Relaxed structures: SbN2Se2

In SbN2Se2, a fraction x of the Se atoms was replaced by S. Every composition used one cell of 10 atoms with 4 of these sites, and the atoms and the lattice relaxed.

SbN2Se2 (C2/m), relaxed in r2SCAN+D3(BJ) (our DFT code):
{"group": "C2/m", "cell": {"a": 6.67, "b": 3.824, "c": 10.016, "beta": 97.24}, "sites": [["N", "4i", 0.0554, 0, 0.4642], ["Sb", "2a", 0, 0, 0], ["Se", "4i", 0.1354, 0.5, 0.8335]]}

SbN2Se2 (C2/m), relaxed in rVV10 (our DFT code):
{"group": "C2/m", "cell": {"a": 6.787, "b": 3.916, "c": 9.916, "beta": 99.44}, "sites": [["N", "4i", 0.0559, 0, 0.4653], ["Sb", "2a", 0, 0, 0], ["Se", "4i", 0.125, 0.5, 0.8269]]}

SbN2Se2 (C2/m), relaxed in PBEsol+D3(BJ) (VASP):
{"group": "C2/m", "cell": {"a": 6.528, "b": 3.764, "c": 9.708, "beta": 98.7}, "sites": [["N", "4i", 0.0548, 0, 0.4613], ["Sb", "2a", 0, 0, 0], ["Se", "4i", 0.1272, 0.5, 0.8258]]}

SbN2Se2 (C2/m), relaxed in SCAN+rVV10 (VASP):
{"group": "C2/m", "cell": {"a": 6.663, "b": 3.829, "c": 9.928, "beta": 97.82}, "sites": [["N", "4i", 0.0555, 0, 0.4633], ["Sb", "2a", 0, 0, 0], ["Se", "4i", 0.1322, 0.5, 0.8306]]}

SbN2Se2 (C2/m), relaxed in r2SCAN+D3(BJ)+SOC (our DFT code):
{"group": "C2/m", "cell": {"a": 6.668, "b": 3.826, "c": 10.018, "beta": 97.3}, "sites": [["N", "4i", 0.0552, 0, 0.464], ["Sb", "2a", 0, 0, 0], ["Se", "4i", 0.135, 0.5, 0.8334]]}

SbN2Se2 (C2/m), relaxed in HSE06+D3(BJ) (our DFT code):
{"group": "C2/m", "cell": {"a": 6.555, "b": 3.76, "c": 10.006, "beta": 96.87}, "sites": [["N", "4i", 0.0552, 0, 0.4635], ["Sb", "2a", 0, 0, 0], ["Se", "4i", 0.1361, 0.5, 0.8334]]}

SbN2Se2 (C2/m), relaxed in LDA (CP2K):
{"group": "C2/m", "cell": {"a": 6.596, "b": 3.796, "c": 9.555, "beta": 97.75}, "sites": [["N", "4i", 0.0563, 0, 0.4614], ["Sb", "2a", 0, 0, 0], ["Se", "4i", 0.1326, 0.5, 0.8253]]}

Sb2N4Se3S (Cm), relaxed in HSE06+D3(BJ) (our DFT code):
{"group": "Cm", "cell": {"a": 20.145, "b": 3.729, "c": 6.508, "beta": 101.71}, "sites": [["N", "2a", 0.2267, 0, 0.1767], ["N", "2a", 0.2336, 0.5, 0.6803], ["N", "2a", 0.2652, 0, 0.3208], ["N", "2a", 0.2705, 0.5, 0.8278], ["S", "2a", 0.0776, 0.5, 0.2179], ["Sb", "2a", 0.0014, 0, 0.0013], ["Sb", "2a", 0.0025, 0.5, 0.4985], ["Se", "2a", 0.0869, 0, 0.7161], ["Se", "2a", 0.4175, 0, 0.7791], ["Se", "2a", 0.4179, 0.5, 0.2815]]}

SbN2SeS (C2/m), relaxed in rVV10 (VASP):
{"group": "C2/m", "cell": {"a": 19.414, "b": 3.847, "c": 6.671, "beta": 100.36}, "sites": [["N", "4i", 0.2247, 0, 0.1704], ["N", "4i", 0.2383, 0.5, 0.6811], ["S", "4i", 0.0801, 0.5, 0.2123], ["Sb", "2a", 0, 0, 0], ["Sb", "2d", 0, 0.5, 0.5], ["Se", "4i", 0.0905, 0, 0.71]]}

SbN2SeS (C2/m), relaxed in PBEsol+D3(BJ) (VASP):
{"group": "C2/m", "cell": {"a": 19.096, "b": 3.705, "c": 6.427, "beta": 99.52}, "sites": [["N", "4i", 0.2241, 0, 0.1692], ["N", "4i", 0.237, 0.5, 0.6814], ["S", "4i", 0.0806, 0.5, 0.2089], ["Sb", "2a", 0, 0, 0], ["Sb", "2d", 0, 0.5, 0.5], ["Se", "4i", 0.0901, 0, 0.7077]]}

SbN2SeS (C2/m), relaxed in SCAN+rVV10 (VASP):
{"group": "C2/m", "cell": {"a": 19.602, "b": 3.759, "c": 6.553, "beta": 100.91}, "sites": [["N", "4i", 0.2256, 0, 0.1708], ["N", "4i", 0.2369, 0.5, 0.6799], ["S", "4i", 0.0787, 0.5, 0.2151], ["Sb", "2a", 0, 0, 0], ["Sb", "2d", 0, 0.5, 0.5], ["Se", "4i", 0.0879, 0, 0.713]]}

SbN2SeS (C2/m), relaxed in r2SCAN+D3(BJ)+SOC (our DFT code):
{"group": "C2/m", "cell": {"a": 19.902, "b": 3.76, "c": 6.554, "beta": 100.81}, "sites": [["N", "4i", 0.225, 0, 0.1718], ["N", "4i", 0.2373, 0.5, 0.6836], ["S", "4i", 0.0768, 0.5, 0.2144], ["Sb", "2a", 0, 0, 0], ["Sb", "2d", 0, 0.5, 0.5], ["Se", "4i", 0.086, 0, 0.7122]]}

SbN2SeS (C2/m), relaxed in HSE06+D3(BJ) (our DFT code):
{"group": "C2/m", "cell": {"a": 19.856, "b": 3.703, "c": 6.469, "beta": 100.65}, "sites": [["N", "4i", 0.2238, 0, 0.171], ["N", "4i", 0.238, 0.5, 0.6848], ["S", "4i", 0.0767, 0.5, 0.2162], ["Sb", "2a", 0, 0, 0], ["Sb", "2d", 0, 0.5, 0.5], ["Se", "4i", 0.0858, 0, 0.7103]]}

SbN2SeS (C2/m), relaxed in LDA (CP2K):
{"group": "C2/m", "cell": {"a": 18.902, "b": 3.731, "c": 6.48, "beta": 100.74}, "sites": [["N", "4i", 0.2247, 0, 0.169], ["N", "4i", 0.2368, 0.5, 0.6781], ["S", "4i", 0.0814, 0.5, 0.2138], ["Sb", "2a", 0, 0, 0], ["Sb", "2d", 0, 0.5, 0.5], ["Se", "4i", 0.0905, 0, 0.7131]]}

Sb2N4SeS3 (Cm), relaxed in rVV10 (our DFT code):
{"group": "Cm", "cell": {"a": 19.395, "b": 3.803, "c": 6.611, "beta": 101.16}, "sites": [["N", "2a", 0.2262, 0, 0.1753], ["N", "2a", 0.2326, 0.5, 0.6787], ["N", "2a", 0.265, 0, 0.3218], ["N", "2a", 0.2707, 0.5, 0.8265], ["S", "2a", 0.0839, 0.5, 0.2147], ["S", "2a", 0.0843, 0, 0.7127], ["S", "2a", 0.4212, 0, 0.7842], ["Sb", "2a", 0.0022, 0.5, 0.5023], ["Sb", "2a", 0.0024, 0, 0.9989], ["Se", "2a", 0.4115, 0.5, 0.285]]}

Sb2N4SeS3 (Cm), relaxed in HSE06+D3(BJ) (our DFT code):
{"group": "Cm", "cell": {"a": 19.812, "b": 3.669, "c": 6.411, "beta": 101.99}, "sites": [["N", "2a", 0.2267, 0, 0.1776], ["N", "2a", 0.2354, 0.5, 0.6797], ["N", "2a", 0.269, 0, 0.3166], ["N", "2a", 0.2742, 0.5, 0.8274], ["S", "2a", 0.0755, 0.5, 0.2213], ["S", "2a", 0.4192, 0, 0.7768], ["S", "2a", 0.4197, 0.5, 0.2856], ["Sb", "2a", 0.4976, 0.5, 0.9998], ["Sb", "2a", 0.498, 0, 0.4979], ["Se", "2a", 0.0847, 0, 0.7172]]}

SbN2S2 (C2/m), relaxed in r2SCAN+D3(BJ) (our DFT code):
{"group": "C2/m", "cell": {"a": 6.447, "b": 3.686, "c": 9.669, "beta": 96.85}, "sites": [["N", "4i", 0.0514, 0, 0.4589], ["S", "4i", 0.139, 0.5, 0.8407], ["Sb", "2a", 0, 0, 0]]}

SbN2S2 (C2/m), relaxed in rVV10 (VASP):
{"group": "C2/m", "cell": {"a": 6.553, "b": 3.765, "c": 9.436, "beta": 97.94}, "sites": [["N", "4i", 0.0541, 0, 0.4594], ["S", "4i", 0.1338, 0.5, 0.8326], ["Sb", "2a", 0, 0, 0]]}

SbN2S2 (C2/m), relaxed in HSE06+D3(BJ) (our DFT code):
{"group": "C2/m", "cell": {"a": 6.358, "b": 3.631, "c": 9.674, "beta": 96.16}, "sites": [["N", "4i", 0.0508, 0, 0.4582], ["S", "4i", 0.1415, 0.5, 0.8412], ["Sb", "2a", 0, 0, 0]]}

SbN2S2 (C2/m), relaxed in LDA (CP2K):
{"group": "C2/m", "cell": {"a": 6.368, "b": 3.658, "c": 9.207, "beta": 97.56}, "sites": [["N", "4i", 0.0522, 0, 0.4559], ["S", "4i", 0.1351, 0.5, 0.8312], ["Sb", "2a", 0, 0, 0]]}
